Computed properties of Cd2AsI (R3m)

This crystal was modelled from Cd2AsBr (R3m; itself made from CdSe by substitution) by replacing Br by I.

We optimised the atoms and lattice with plane-wave PBE+D3(BJ) in our DFT code, keeping the symmetry. We then ran the hybrid HSE06 (VASP) on the result. For comparison we relaxed it with the machine-learned potential SevenNet-l3i5+D3(BJ) and r2SCAN+D3(BJ) (GPAW).

Computing times, on virtual CPUs of a shared Intel Xeon (Granite Rapids) server
Method | k-points | One run
PBE+D3(BJ) (our DFT code) | 7×7×7 | 56 s on 1 CPU
r2SCAN+D3(BJ) (GPAW) | 7×7×7 | not given
HSE06 (VASP) | 4×4×4 | not given
SevenNet-l3i5+D3(BJ) | n/a | under 1 s on 1 CPU
One run is the wall time to compute the 4-atom cell from scratch, at fixed geometry with those k-points, plus any analysis of its bands, orbitals and charges, which differs between methods.

Spin-orbit coupling is left out of the properties listed below, though the crystal holds I. The formation energy's elemental references include the I2 molecule.

The crystal is trigonal (R3m). Its primitive cell in extended XYZ format, in Å:
4
Lattice="-4.5017 0 0 2.2508 -3.8985 0 2.2508 1.2995 7.5087" pbc="T T T"
As 2.251 -1.3 6.803
I 0 0 2.731
Cd 0 -2.599 6.859
Cd 2.251 -1.3 4.257

Property | Method and value
Band gap (eV) | PBE+D3(BJ) gives 0.00, HSE06 gives 0.55, r2SCAN+D3(BJ) gives 0.16
Formation energy (eV/atom) | PBE+D3(BJ) gives −0.281, SevenNet-l3i5+D3(BJ) gives −0.292, r2SCAN+D3(BJ) gives −0.393
Volume per atom (Å³) | PBE+D3(BJ) gives 32.94, SevenNet-l3i5+D3(BJ) gives 32.57, r2SCAN+D3(BJ) gives 32.90
Bulk modulus (GPa) | PBE+D3(BJ) gives 27
Highest TO phonon at Γ (cm⁻¹) | PBE+D3(BJ) gives 207, SevenNet-l3i5+D3(BJ) gives 200

It has no band gap in PBE+D3(BJ).

At 0 K, PBE+D3(BJ) finds no imaginary vibration at the zone centre, though SevenNet-l3i5+D3(BJ) finds almost no stiffness against one strain.